Relaxed structures: MnFe

In MnFe, every Mn atom was replaced by Cr, Co or Re. Each began in the structure of MnFe, and the atoms and the lattice relaxed within its symmetry.

CoFe (Pmma), spin-polarized, not the ground state, relaxed in PBEsol:
{"group": "Pmma", "cell": {"a": 3.884, "b": 2.417, "c": 4.23}, "sites": [["Co", "2e", 0.25, 0, 0.835], ["Fe", "2f", 0.25, 0.5, 0.336]]}

ReFe (Pmma), held on the lattice of MnFe, relaxed in PBEsol:
{"group": "Pmma", "cell": {"a": 3.881, "b": 2.443, "c": 4.234}, "sites": [["Fe", "2f", 0.25, 0.5, 0.331], ["Re", "2e", 0.25, 0, 0.8173]]}
